Relaxed structures: HgRhF6

In HgRhF6, every Rh atom was replaced by Ir or Pb. Each began in the structure of HgRhF6, and the atoms and the lattice relaxed within its symmetry.

HgRhF6 (R-3), spin-polarized, relaxed in r2SCAN:
{"group": "R-3", "cell": {"a": 5.147, "c": 14.641}, "sites": [["F", "18f", 0.0202, 0.6418, 0.0899], ["Hg", "3a", 0, 0, 0], ["Rh", "3b", 0, 0, 0.5]]}

HgRhF6 (R-3), spin-polarized, relaxed in PBEsol:
{"group": "R-3", "cell": {"a": 5.165, "c": 14.583}, "sites": [["F", "18f", 0.0204, 0.3109, 0.4236], ["Hg", "3a", 0, 0, 0], ["Rh", "3b", 0, 0, 0.5]]}

HgRhF6 (R-3), spin-polarized, relaxed in r2SCAN+rVV10:
{"group": "R-3", "cell": {"a": 5.067, "c": 14.536}, "sites": [["F", "18f", 0.0112, 0.6307, 0.0895], ["Hg", "3a", 0, 0, 0], ["Rh", "3b", 0, 0, 0.5]]}

HgRhF6 (R-3), spin-polarized, relaxed in HSE06:
{"group": "R-3", "cell": {"a": 5.358, "c": 14.581}, "sites": [["F", "18f", 0.0056, 0.7143, 0.5762], ["Hg", "3a", 0, 0, 0], ["Rh", "3b", 0, 0, 0.5]]}

HgIrF6 (R-3), spin-polarized, relaxed in PBEsol:
{"group": "R-3", "cell": {"a": 5.179, "c": 14.904}, "sites": [["F", "18f", 0.0209, 0.3769, 0.0902], ["Hg", "3a", 0, 0, 0], ["Ir", "3b", 0, 0, 0.5]]}

HgIrF6 (R-3), spin-polarized, relaxed in r2SCAN+rVV10:
{"group": "R-3", "cell": {"a": 5.081, "c": 14.756}, "sites": [["F", "18f", 0.0093, 0.6301, 0.089], ["Hg", "3a", 0, 0, 0], ["Ir", "3b", 0, 0, 0.5]]}

HgIrF6 (R-3), spin-polarized, relaxed in HSE06:
{"group": "R-3", "cell": {"a": 5.37, "c": 14.76}, "sites": [["F", "18f", 0.0033, 0.7105, 0.5769], ["Hg", "3a", 0, 0, 0], ["Ir", "3b", 0, 0, 0.5]]}

HgPbF6 (R-3), relaxed in r2SCAN:
{"group": "R-3", "cell": {"a": 5.296, "c": 15.798}, "sites": [["F", "18f", 0.0004, 0.6831, 0.4223], ["Hg", "3a", 0, 0, 0], ["Pb", "3b", 0, 0, 0.5]]}

HgPbF6 (R-3), relaxed in r2SCAN+rVV10:
{"group": "R-3", "cell": {"a": 5.171, "c": 15.82}, "sites": [["F", "18f", 0.003, 0.6531, 0.0889], ["Hg", "3a", 0, 0, 0], ["Pb", "3b", 0, 0, 0.5]]}

HgPbF6 (R-3), held on the lattice of HgRhF6, relaxed in r2SCAN:
{"group": "R-3", "cell": {"a": 5.146, "c": 14.64}, "sites": [["F", "18f", 0.0135, 0.3722, 0.9139], ["Hg", "3a", 0, 0, 0], ["Pb", "3b", 0, 0, 0.5]]}

HgPbF6 (R-3), held on the lattice of HgRhF6, relaxed in PBEsol:
{"group": "R-3", "cell": {"a": 5.165, "c": 14.583}, "sites": [["F", "18f", 0.0139, 0.3708, 0.9142], ["Hg", "3a", 0, 0, 0], ["Pb", "3b", 0, 0, 0.5]]}

HgPbF6 (R-3), held on the lattice of HgRhF6, relaxed in r2SCAN+rVV10:
{"group": "R-3", "cell": {"a": 5.066, "c": 14.535}, "sites": [["F", "18f", 0.021, 0.3803, 0.9142], ["Hg", "3a", 0, 0, 0], ["Pb", "3b", 0, 0, 0.5]]}

HgPbF6 (R-3), held on the lattice of HgRhF6, relaxed in HSE06:
{"group": "R-3", "cell": {"a": 5.359, "c": 14.581}, "sites": [["F", "18f", 0.0104, 0.3588, 0.0865], ["Hg", "3a", 0, 0, 0], ["Pb", "3b", 0, 0, 0.5]]}
